Trigonal Zr2IrCo from first principles

This crystal was built from Ti2IrCo (Fm-3m) by replacing Ti by Zr.

We optimised the atoms and lattice with plane-wave PBEsol in our DFT code, keeping the symmetry. We then ran OFR2 (VASP) on the result. For comparison we relaxed it with the hybrid HSE06 (our DFT code) and the machine-learned potential MACE-MPA-0.

Computing times, on virtual CPUs of a shared AMD EPYC server
Method | k-points | One run
PBEsol (our DFT code) | 10×10×10 | 2 min on 1 CPU
OFR2 (VASP) | 10×10×10 | not given
r2SCAN (our DFT code) | 10×10×10 | 78 s on 2 CPUs
HSE06 (our DFT code) | 8×8×8 | 58 s on 16 CPUs
HSE12s (our DFT code) | 8×8×8 | 60 s on 16 CPUs
MACE-MPA-0 | n/a | under 1 s on 1 CPU
PBEsol+DMFT (w2dynamics) | 12×12×12 | not given
One run is the wall time to compute the 8-atom cell from scratch, at fixed geometry with those k-points, plus any analysis of its bands, orbitals and charges, which differs between methods. DMFT's k-points and times are for primitive cells, which can have fewer atoms, and one run covers its bands and all the iterations of its loop.

To within 0.02 Å, the relaxed crystal has the higher symmetry Fm-3m. In a test of crystals so near a higher symmetry, about one in twenty had stopped over 1 meV per atom short of its minimum. HSE06 tends to make a metal's bands too wide and its moments too large, so a GGA is often nearer to measurement. OFR2 is an orbital-free form of r2SCAN, made for metals, which takes the density's Laplacian in place of the kinetic energy density. The density of states is a broadened average over interpolated bands, and can be 20% or more from the value at the Fermi level itself. Bulk Zr2IrCo was computed with one antiparallel order, which can lower its symmetry. At its relaxed geometry under PBEsol, the parallel order ends about 55 meV per magnetic atom higher, and no other order was tried.

The crystal is trigonal, R-3m (No. 166, hexagonal axes), with a = 4.548 Å, c = 11.159 Å. Its sites are Zr 6c (0, 0, 0.2499); Co 3a (0, 0, 0); Ir 3b (0, 0, 1/2).

Property | PBEsol | HSE06 | MACE-MPA-0 | OFR2
Formation energy (eV/atom) | −0.571 | −0.824 | −0.558 | n/a
Volume per atom (Å³) | 16.66 | 17.41 | 17.48 | n/a
Bulk modulus (GPa) | 182 | n/a | 159 | n/a
Density of states within 0.4 eV of E_F (states/eV per atom) | 0.75 | 0.35 | n/a | 0.61
Shear modulus (GPa) | 48 | n/a | 39 | n/a
Debye temperature from elasticity (K) | 277 | n/a | 253 | n/a

It has no band gap in PBEsol, and the states at the Fermi level are mainly Zr d and Co d. It has none in HSE06 or HSE12s either. Dynamical mean-field theory (PBEsol+DMFT in w2dynamics; U = 7.3 eV and J = 0.88 eV on Co d) describes the paramagnet at 600 K. Such results depend on U and J. The paramagnet is a metal whose quasiparticles are damped, so its mass enhancement is rough. It has a mass enhancement of 1.8 and unscreened d moments of up to 0.8 μB.

At 0 K, PBEsol finds no imaginary vibration at the zone centre.